Relaxed structures: Sc6P3TeSe2

In Sc6P3TeSe2, every Sc atom was replaced by Y or Lu. Each began in the structure of Sc6P3TeSe2, and the atoms and the lattice relaxed within its symmetry.

Sc6P3TeSe2 (C2/m), relaxed in vdW-DF3-opt1 (Quantum ESPRESSO):
{"group": "C2/m", "cell": {"a": 6.579, "b": 11.386, "c": 6.721, "beta": 109.07}, "sites": [["P", "2a", 0, 0, 0], ["P", "4g", 0, 0.3375, 0], ["Sc", "4i", 0.2475, 0, 0.7775], ["Sc", "8j", 0.2339, 0.1724, 0.2191], ["Se", "4h", 0, 0.1675, 0.5], ["Te", "2d", 0, 0.5, 0.5]]}

Sc6P3TeSe2 (C2/m), relaxed in r2SCAN+D3(BJ) (our DFT code):
{"group": "C2/m", "cell": {"a": 6.598, "b": 11.422, "c": 6.743, "beta": 109.06}, "sites": [["P", "2a", 0, 0, 0], ["P", "4g", 0, 0.337, 0], ["Sc", "4i", 0.2483, 0, 0.7784], ["Sc", "8j", 0.2341, 0.1722, 0.2189], ["Se", "4h", 0, 0.1673, 0.5], ["Te", "2d", 0, 0.5, 0.5]]}

Sc6P3TeSe2 (C2/m), relaxed in HSE06 (our DFT code):
{"group": "C2/m", "cell": {"a": 6.614, "b": 11.45, "c": 6.767, "beta": 109.04}, "sites": [["P", "2a", 0, 0, 0], ["P", "4g", 0, 0.3371, 0], ["Sc", "4i", 0.2487, 0, 0.7795], ["Sc", "8j", 0.2337, 0.1722, 0.2177], ["Se", "4h", 0, 0.1673, 0.5], ["Te", "2d", 0, 0.5, 0.5]]}

Y6P3TeSe2 (C2/m), relaxed in PBEsol (our DFT code):
{"group": "C2/m", "cell": {"a": 6.947, "b": 12.031, "c": 7.104, "beta": 109.03}, "sites": [["P", "2a", 0, 0, 0], ["P", "4g", 0, 0.3368, 0], ["Se", "4h", 0, 0.1673, 0.5], ["Te", "2d", 0, 0.5, 0.5], ["Y", "4i", 0.2486, 0, 0.7751], ["Y", "8j", 0.236, 0.1716, 0.2229]]}

Y6P3TeSe2 (C2/m), relaxed in vdW-DF3-opt1 (Quantum ESPRESSO):
{"group": "C2/m", "cell": {"a": 6.969, "b": 12.07, "c": 7.123, "beta": 109.04}, "sites": [["P", "2a", 0, 0, 0], ["P", "4g", 0, 0.3368, 0], ["Se", "4h", 0, 0.1673, 0.5], ["Te", "2d", 0, 0.5, 0.5], ["Y", "4i", 0.2486, 0, 0.7752], ["Y", "8j", 0.2359, 0.1716, 0.2228]]}

Y6P3TeSe2 (C2/m), relaxed in r2SCAN+D3(BJ) (our DFT code):
{"group": "C2/m", "cell": {"a": 7.0, "b": 12.124, "c": 7.159, "beta": 109.04}, "sites": [["P", "2a", 0, 0, 0], ["P", "4g", 0, 0.3365, 0], ["Se", "4h", 0, 0.1672, 0.5], ["Te", "2d", 0, 0.5, 0.5], ["Y", "4i", 0.2492, 0, 0.7763], ["Y", "8j", 0.2359, 0.1715, 0.2223]]}

Y6P3TeSe2 (C2/m), relaxed in HSE06 (our DFT code):
{"group": "C2/m", "cell": {"a": 7.011, "b": 12.143, "c": 7.173, "beta": 109.02}, "sites": [["P", "2a", 0, 0, 0], ["P", "4g", 0, 0.3365, 0], ["Se", "4h", 0, 0.1672, 0.5], ["Te", "2d", 0, 0.5, 0.5], ["Y", "4i", 0.2496, 0, 0.7769], ["Y", "8j", 0.2357, 0.1714, 0.2217]]}

Lu6P3TeSe2 (C2/m), relaxed in PBEsol (our DFT code):
{"group": "C2/m", "cell": {"a": 6.774, "b": 11.729, "c": 6.93, "beta": 109.02}, "sites": [["Lu", "4i", 0.2484, 0, 0.7769], ["Lu", "8j", 0.2348, 0.1719, 0.2201], ["P", "2a", 0, 0, 0], ["P", "4g", 0, 0.3373, 0], ["Se", "4h", 0, 0.1674, 0.5], ["Te", "2d", 0, 0.5, 0.5]]}

Lu6P3TeSe2 (C2/m), relaxed in r2SCAN+D3(BJ) (our DFT code):
{"group": "C2/m", "cell": {"a": 6.812, "b": 11.797, "c": 6.969, "beta": 109.03}, "sites": [["Lu", "4i", 0.2492, 0, 0.7781], ["Lu", "8j", 0.2348, 0.1717, 0.2196], ["P", "2a", 0, 0, 0], ["P", "4g", 0, 0.3369, 0], ["Se", "4h", 0, 0.1672, 0.5], ["Te", "2d", 0, 0.5, 0.5]]}

Lu6P3TeSe2 (C2/m), relaxed in HSE06 (our DFT code):
{"group": "C2/m", "cell": {"a": 6.869, "b": 11.894, "c": 7.029, "beta": 109.01}, "sites": [["Lu", "4i", 0.2496, 0, 0.7786], ["Lu", "8j", 0.2347, 0.1716, 0.2192], ["P", "2a", 0, 0, 0], ["P", "4g", 0, 0.3368, 0], ["Se", "4h", 0, 0.1673, 0.5], ["Te", "2d", 0, 0.5, 0.5]]}

Y6P3TeSe2 (C2/m), held on the lattice of Sc6P3TeSe2, relaxed in r2SCAN (our DFT code):
{"group": "C2/m", "cell": {"a": 6.641, "b": 11.495, "c": 6.786, "beta": 109.07}, "sites": [["P", "2a", 0, 0, 0], ["P", "4g", 0, 0.3379, 0], ["Se", "4h", 0, 0.1677, 0.5], ["Te", "2d", 0, 0.5, 0.5], ["Y", "4i", 0.2459, 0, 0.7698], ["Y", "8j", 0.2369, 0.1718, 0.2265]]}

Y6P3TeSe2 (C2/m), held on the lattice of Sc6P3TeSe2, relaxed in PBEsol (our DFT code):
{"group": "C2/m", "cell": {"a": 6.557, "b": 11.348, "c": 6.706, "beta": 109.05}, "sites": [["P", "2a", 0, 0, 0], ["P", "4g", 0, 0.3385, 0], ["Se", "4h", 0, 0.168, 0.5], ["Te", "2d", 0, 0.5, 0.5], ["Y", "4i", 0.2447, 0, 0.7679], ["Y", "8j", 0.2369, 0.172, 0.2274]]}

Y6P3TeSe2 (C2/m), held on the lattice of Sc6P3TeSe2, relaxed in r2SCAN+D3(BJ) (our DFT code):
{"group": "C2/m", "cell": {"a": 6.598, "b": 11.422, "c": 6.743, "beta": 109.07}, "sites": [["P", "2a", 0, 0, 0], ["P", "4g", 0, 0.3381, 0], ["Se", "4h", 0, 0.1678, 0.5], ["Te", "2d", 0, 0.5, 0.5], ["Y", "4i", 0.2456, 0, 0.7691], ["Y", "8j", 0.2369, 0.1719, 0.2269]]}

Y6P3TeSe2 (C2/m), held on the lattice of Sc6P3TeSe2, relaxed in HSE06 (our DFT code):
{"group": "C2/m", "cell": {"a": 6.614, "b": 11.45, "c": 6.767, "beta": 109.04}, "sites": [["P", "2a", 0, 0, 0], ["P", "4g", 0, 0.338, 0], ["Se", "4h", 0, 0.1678, 0.5], ["Te", "2d", 0, 0.5, 0.5], ["Y", "4i", 0.2459, 0, 0.7695], ["Y", "8j", 0.2368, 0.1718, 0.2265]]}
